Relaxed structures: Sn3STe2

Films of Sn3STe2 with (10-10) faces were cut to different thicknesses. Each has the bulk's composition, and bare surfaces. Indices refer to the conventional cell of the ordered crystal (P-3m1). On the cubic axes of the simpler crystal in which S and Te aren't told apart, (10-10) is of the type {211}. The in-plane lattice was held at the bulk's, and all atoms relaxed.

The (10-10) surface of Sn3STe2 (P-3m1), 3.7 Å film, relaxed in PBEsol:
6
Lattice="4.3275 0 0 0 10.4936 0 0 0 15.4941" pbc="T T F"
Sn 0 9.544 6.428
Te 0 3.139 7.293
S 2.164 0 7.747
Sn 2.164 5.247 7.747
Te 0 7.354 8.201
Sn 0 0.949 9.066

The (10-10) surface of Sn3STe2 (P-3m1), 7.5 Å film, relaxed in PBEsol:
12
Lattice="4.3275 0 0 0 10.4936 0 0 0 19.2353" pbc="T T F"
Te 0 3.957 5.996
Sn 2.164 5.506 7.087
Sn 0 8.522 7.311
S 2.164 9.819 8.199
Sn 0 1.838 8.515
Te 2.164 3.665 9.544
Te 0 6.829 9.691
Sn 2.164 8.655 10.72
S 0 0.674 11.036
Sn 2.164 1.972 11.924
Sn 0 4.987 12.149
Te 2.164 6.537 13.24

The (10-10) surface of Sn3STe2 (P-3m1), 11.2 Å film, relaxed in PBEsol:
18
Lattice="4.3275 0 0 0 10.4936 0 0 0 22.9765" pbc="T T F"
Te 0 3.064 6.377
Sn 0 9.123 6.924
Sn 2.164 4.8 7.367
S 2.164 10.376 7.918
Sn 0 1.605 8.981
Te 0 7.086 9.005
Te 2.164 3.487 10.098
Sn 2.164 8.949 10.318
S 0 0 11.488
Sn 0 5.247 11.488
Sn 2.164 1.544 12.658
Te 2.164 7.007 12.879
Te 0 3.408 13.971
Sn 0 8.889 13.996
S 2.164 0.117 15.058
Sn 2.164 5.693 15.609
Sn 0 1.371 16.053
Te 0 7.429 16.599

The (10-10) surface of Sn3STe2 (P-3m1), 15.0 Å film, relaxed in PBEsol:
24
Lattice="4.3275 0 0 0 10.4936 0 0 0 26.7176" pbc="T T F"
Te 0 2.988 6.394
Sn 0 9.287 6.84
Sn 2.164 4.705 7.437
S 2.164 10.442 7.905
Te 0 7.127 8.872
Sn 0 1.652 9.03
Te 2.164 3.469 10.181
Sn 2.164 8.848 10.215
Sn 0 5.407 11.505
S 0 10.464 11.608
Sn 2.164 1.391 12.694
Te 2.164 7.087 12.835
Te 0 3.406 13.882
Sn 0 9.103 14.023
S 2.164 0.03 15.11
Sn 2.164 5.086 15.213
Sn 0 1.645 16.503
Te 0 7.025 16.537
Sn 2.164 8.842 17.687
Te 2.164 3.367 17.846
S 0 0.052 18.812
Sn 0 5.788 19.281
Sn 2.164 1.206 19.878
Te 2.164 7.506 20.324
